Relaxed structures: GeGaSbSe

In GeGaSbSe, every Sb atom was replaced by P or Bi. Each began in the structure of GeGaSbSe, and the atoms and the lattice relaxed within its symmetry.

GeGaSbSe (P3m1), relaxed in rev-vdW-DF2 (VASP):
{"group": "P3m1", "cell": {"a": 4.026, "c": 7.779}, "sites": [["Ga", "1a", 0, 0, 0.9865], ["Ge", "1a", 0, 0, 0.3012], ["Sb", "1b", "1/3", "2/3", 0.4647], ["Se", "1c", "2/3", "1/3", 0.8512]]}

GeGaSbSe (P3m1), relaxed in BEEF-vdW (VASP):
{"group": "P3m1", "cell": {"a": 4.054, "c": 8.389}, "sites": [["Ga", "1a", 0, 0, 0.9964], ["Ge", "1a", 0, 0, 0.2923], ["Sb", "1b", "1/3", "2/3", 0.4452], ["Se", "1c", "2/3", "1/3", 0.8696]]}

GeGaSbSe (P3m1), relaxed in LDA (GPAW):
{"group": "P3m1", "cell": {"a": 3.963, "c": 7.463}, "sites": [["Ga", "1a", 0, 0, 0.9824], ["Ge", "1a", 0, 0, 0.3054], ["Sb", "1b", "1/3", "2/3", 0.4716], ["Se", "1c", "2/3", "1/3", 0.8442]]}

GeGaSbSe (P3m1), relaxed in HSE06+D3(BJ) (VASP):
{"group": "P3m1", "cell": {"a": 3.918, "c": 7.774}, "sites": [["Ga", "1a", 0, 0, 0.9892], ["Ge", "1a", 0, 0, 0.2987], ["Sb", "1b", "1/3", "2/3", 0.4621], ["Se", "1c", "2/3", "1/3", 0.8536]]}

GeGaSbSe (P3m1), relaxed in BLYP+D3 (SIESTA) (doubtful: it relaxed to a cell whose proportions differ from the given one's by over 8%):
{"group": "P3m1", "cell": {"a": 4.148, "c": 7.753}, "sites": [["Ga", "1a", 0, 0, 0.9843], ["Ge", "1a", 0, 0, 0.3023], ["Sb", "1b", "1/3", "2/3", 0.4616], ["Se", "1c", "2/3", "1/3", 0.8554]]}

GeGaPSe (P3m1), relaxed in rev-vdW-DF2 (VASP):
{"group": "P3m1", "cell": {"a": 3.729, "c": 7.745}, "sites": [["Ga", "1a", 0, 0, 0.9971], ["Ge", "1a", 0, 0, 0.314], ["P", "1b", "1/3", "2/3", 0.4491], ["Se", "1c", "2/3", "1/3", 0.8434]]}

GeGaPSe (P3m1), relaxed in LDA (GPAW):
{"group": "P3m1", "cell": {"a": 3.685, "c": 7.434}, "sites": [["Ga", "1a", 0, 0, 0.9929], ["Ge", "1a", 0, 0, 0.3184], ["P", "1b", "1/3", "2/3", 0.4572], ["Se", "1c", "2/3", "1/3", 0.8351]]}

GeGaPSe (P3m1), relaxed in HSE06+D3(BJ) (VASP):
{"group": "P3m1", "cell": {"a": 3.662, "c": 7.571}, "sites": [["Ga", "1a", 0, 0, 0.996], ["Ge", "1a", 0, 0, 0.3156], ["P", "1b", "1/3", "2/3", 0.4504], ["Se", "1c", "2/3", "1/3", 0.8416]]}

GeGaPSe (P3m1), relaxed in BLYP+D3 (SIESTA):
{"group": "P3m1", "cell": {"a": 3.838, "c": 7.6}, "sites": [["Ga", "1a", 0, 0, 0.9932], ["Ge", "1a", 0, 0, 0.317], ["P", "1b", "1/3", "2/3", 0.4525], ["Se", "1c", "2/3", "1/3", 0.8409]]}

GeGaBiSe (P3m1), relaxed in rev-vdW-DF2 (VASP):
{"group": "P3m1", "cell": {"a": 4.122, "c": 7.695}, "sites": [["Bi", "1b", "1/3", "2/3", 0.471], ["Ga", "1a", 0, 0, 0.9825], ["Ge", "1a", 0, 0, 0.2998], ["Se", "1c", "2/3", "1/3", 0.8503]]}

GeGaBiSe (P3m1), relaxed in BEEF-vdW (VASP):
{"group": "P3m1", "cell": {"a": 4.167, "c": 8.079}, "sites": [["Bi", "1b", "1/3", "2/3", 0.4595], ["Ga", "1a", 0, 0, 0.9879], ["Ge", "1a", 0, 0, 0.2949], ["Se", "1c", "2/3", "1/3", 0.8614]]}

GeGaBiSe (P3m1), relaxed in LDA (GPAW):
{"group": "P3m1", "cell": {"a": 4.053, "c": 7.437}, "sites": [["Bi", "1b", "1/3", "2/3", 0.4763], ["Ga", "1a", 0, 0, 0.9792], ["Ge", "1a", 0, 0, 0.3024], ["Se", "1c", "2/3", "1/3", 0.8456]]}

GeGaBiSe (P3m1), relaxed in HSE06+D3(BJ) (VASP):
{"group": "P3m1", "cell": {"a": 4.013, "c": 7.65}, "sites": [["Bi", "1b", "1/3", "2/3", 0.47], ["Ga", "1a", 0, 0, 0.9841], ["Ge", "1a", 0, 0, 0.2974], ["Se", "1c", "2/3", "1/3", 0.8521]]}

GeGaBiSe (P3m1), relaxed in BLYP+D3 (SIESTA) (doubtful: it relaxed to a cell whose proportions differ from the given one's by over 8%):
{"group": "P3m1", "cell": {"a": 4.251, "c": 7.674}, "sites": [["Bi", "1b", "1/3", "2/3", 0.4667], ["Ga", "1a", 0, 0, 0.9798], ["Ge", "1a", 0, 0, 0.3007], ["Se", "1c", "2/3", "1/3", 0.8564]]}

GeGaBiSe (P3m1), held on the lattice of GeGaSbSe, relaxed in r2SCAN+D3(BJ) (VASP):
{"group": "P3m1", "cell": {"a": 3.957, "c": 8.041}, "sites": [["Bi", "1b", "1/3", "2/3", 0.4605], ["Ga", "1a", 0, 0, 0.9921], ["Ge", "1a", 0, 0, 0.2903], ["Se", "1c", "2/3", "1/3", 0.8608]]}

GeGaBiSe (P3m1), held on the lattice of GeGaSbSe, relaxed in rev-vdW-DF2 (VASP):
{"group": "P3m1", "cell": {"a": 4.026, "c": 7.775}, "sites": [["Bi", "1b", "1/3", "2/3", 0.4728], ["Ga", "1a", 0, 0, 0.985], ["Ge", "1a", 0, 0, 0.2972], ["Se", "1c", "2/3", "1/3", 0.8486]]}

GeGaBiSe (P3m1), held on the lattice of GeGaSbSe, relaxed in LDA (GPAW):
{"group": "P3m1", "cell": {"a": 3.962, "c": 7.464}, "sites": [["Bi", "1b", "1/3", "2/3", 0.4796], ["Ga", "1a", 0, 0, 0.9809], ["Ge", "1a", 0, 0, 0.3007], ["Se", "1c", "2/3", "1/3", 0.8425]]}

GeGaBiSe (P3m1), held on the lattice of GeGaSbSe, relaxed in HSE06+D3(BJ) (VASP):
{"group": "P3m1", "cell": {"a": 3.918, "c": 7.786}, "sites": [["Bi", "1b", "1/3", "2/3", 0.4697], ["Ga", "1a", 0, 0, 0.9878], ["Ge", "1a", 0, 0, 0.2943], ["Se", "1c", "2/3", "1/3", 0.8518]]}

GeGaBiSe (P3m1), held on the lattice of GeGaSbSe, relaxed in BLYP+D3 (SIESTA) (doubtful: it relaxed to a cell whose proportions differ from the given one's by over 8%):
{"group": "P3m1", "cell": {"a": 4.147, "c": 7.756}, "sites": [["Bi", "1b", "1/3", "2/3", 0.4682], ["Ga", "1a", 0, 0, 0.9834], ["Ge", "1a", 0, 0, 0.2979], ["Se", "1c", "2/3", "1/3", 0.8541]]}
